Relaxed structures: B2PSb

Biaxial strain was applied to B2PSb in the (11-20) plane. Positive strain is tensile. Indices refer to the conventional cell of the ordered crystal (R3m). The atoms and the rest of the lattice relaxed, so that the only stress is the imposed one.

B2PSb (R3m), relaxed in PBEsol+D3 (SIESTA):
{"group": "R3m", "cell": {"a": 3.46, "c": 17.048}, "sites": [["B", "3a", 0, 0, 0.5095], ["B", "3a", 0, 0, 0.9917], ["P", "3a", 0, 0, 0.6233], ["Sb", "3a", 0, 0, 0.1255]]}

B2PSb (R3m), +1.5% biaxial strain in the (11-20) plane, relaxed in r2SCAN (VASP):
{"group": "Cm", "cell": {"a": 6.099, "b": 3.454, "c": 6.125, "beta": 109.38}, "sites": [["B", "2a", 0.0081, 0, 0.025], ["B", "2a", 0.491, 0, 0.4701], ["P", "2a", 0.3779, 0, 0.1328], ["Sb", "2a", 0.373, 0.5, 0.6221]]}

B2PSb (R3m), +1.5% biaxial strain in the (11-20) plane, relaxed in PBEsol (Quantum ESPRESSO):
{"group": "Cm", "cell": {"a": 6.068, "b": 3.436, "c": 6.096, "beta": 109.38}, "sites": [["B", "2a", 0.0083, 0, 0.0249], ["B", "2a", 0.491, 0, 0.4703], ["P", "2a", 0.3774, 0, 0.1318], ["Sb", "2a", 0.3732, 0.5, 0.6231]]}

B2PSb (R3m), +1.5% biaxial strain in the (11-20) plane, relaxed in PBEsol+D3 (SIESTA):
{"group": "Cm", "cell": {"a": 6.082, "b": 3.444, "c": 6.114, "beta": 109.37}, "sites": [["B", "2a", 0.0088, 0.5, 0.5291], ["B", "2a", 0.4917, 0.5, 0.9754], ["P", "2a", 0.1229, 0.5, 0.8689], ["Sb", "2a", 0.1266, 0, 0.3766]]}

B2PSb (R3m), +3% biaxial strain in the (11-20) plane, relaxed in r2SCAN (VASP):
{"group": "Cm", "cell": {"a": 6.189, "b": 3.442, "c": 6.216, "beta": 109.38}, "sites": [["B", "2a", 0.0083, 0.5, 0.5303], ["B", "2a", 0.4924, 0.5, 0.9749], ["P", "2a", 0.1214, 0.5, 0.8663], ["Sb", "2a", 0.1279, 0, 0.3784]]}

B2PSb (R3m), +3% biaxial strain in the (11-20) plane, relaxed in PBEsol (Quantum ESPRESSO):
{"group": "Cm", "cell": {"a": 6.158, "b": 3.422, "c": 6.186, "beta": 109.38}, "sites": [["B", "2a", 0.008, 0, 0.0249], ["B", "2a", 0.4918, 0, 0.4698], ["P", "2a", 0.378, 0, 0.1327], ["Sb", "2a", 0.3722, 0.5, 0.6227]]}

B2PSb (R3m), +3% biaxial strain in the (11-20) plane, relaxed in PBEsol+D3 (SIESTA):
{"group": "Cm", "cell": {"a": 6.172, "b": 3.432, "c": 6.204, "beta": 109.37}, "sites": [["B", "2a", 0.0081, 0, 0.0245], ["B", "2a", 0.4919, 0, 0.4704], ["P", "2a", 0.3776, 0, 0.1321], ["Sb", "2a", 0.3724, 0.5, 0.623]]}

B2PSb (R3m), +4.5% biaxial strain in the (11-20) plane, relaxed in r2SCAN (VASP):
{"group": "Cm", "cell": {"a": 6.279, "b": 3.432, "c": 6.306, "beta": 109.38}, "sites": [["B", "2a", 0.0068, 0, 0.0253], ["B", "2a", 0.4924, 0, 0.4692], ["P", "2a", 0.3795, 0, 0.1345], ["Sb", "2a", 0.3713, 0.5, 0.6209]]}

B2PSb (R3m), +4.5% biaxial strain in the (11-20) plane, relaxed in PBEsol (Quantum ESPRESSO):
{"group": "Cm", "cell": {"a": 6.247, "b": 3.409, "c": 6.277, "beta": 109.38}, "sites": [["B", "2a", 0.0074, 0.5, 0.5308], ["B", "2a", 0.4926, 0.5, 0.975], ["P", "2a", 0.1213, 0.5, 0.8664], ["Sb", "2a", 0.1287, 0, 0.3778]]}

B2PSb (R3m), +4.5% biaxial strain in the (11-20) plane, relaxed in PBEsol+D3 (SIESTA):
{"group": "Cm", "cell": {"a": 6.262, "b": 3.421, "c": 6.294, "beta": 109.37}, "sites": [["B", "2a", 0.0073, 0.5, 0.5301], ["B", "2a", 0.4924, 0.5, 0.9754], ["P", "2a", 0.1217, 0.5, 0.8669], ["Sb", "2a", 0.1285, 0, 0.3776]]}

B2PSb (R3m), +4.5% biaxial strain in the (11-20) plane, other dimensions held, relaxed in r2SCAN (VASP):
{"group": "Cm", "cell": {"a": 6.279, "b": 3.469, "c": 6.306, "beta": 109.38}, "sites": [["B", "2a", 0.008, 0.5, 0.5303], ["B", "2a", 0.493, 0.5, 0.9748], ["P", "2a", 0.1207, 0.5, 0.8654], ["Sb", "2a", 0.1283, 0, 0.3795]]}

B2PSb (R3m), +4.5% biaxial strain in the (11-20) plane, other dimensions held, relaxed in PBEsol (Quantum ESPRESSO):
{"group": "Cm", "cell": {"a": 6.247, "b": 3.452, "c": 6.277, "beta": 109.38}, "sites": [["B", "2a", 0.0079, 0.5, 0.5301], ["B", "2a", 0.4926, 0.5, 0.9751], ["P", "2a", 0.1213, 0.5, 0.8664], ["Sb", "2a", 0.1281, 0, 0.3785]]}

B2PSb (R3m), +4.5% biaxial strain in the (11-20) plane, other dimensions held, relaxed in PBEsol+D3 (SIESTA):
{"group": "Cm", "cell": {"a": 6.262, "b": 3.46, "c": 6.294, "beta": 109.37}, "sites": [["B", "2a", 0.0076, 0, 0.0245], ["B", "2a", 0.4923, 0, 0.4705], ["P", "2a", 0.3782, 0, 0.1331], ["Sb", "2a", 0.3719, 0.5, 0.6219]]}
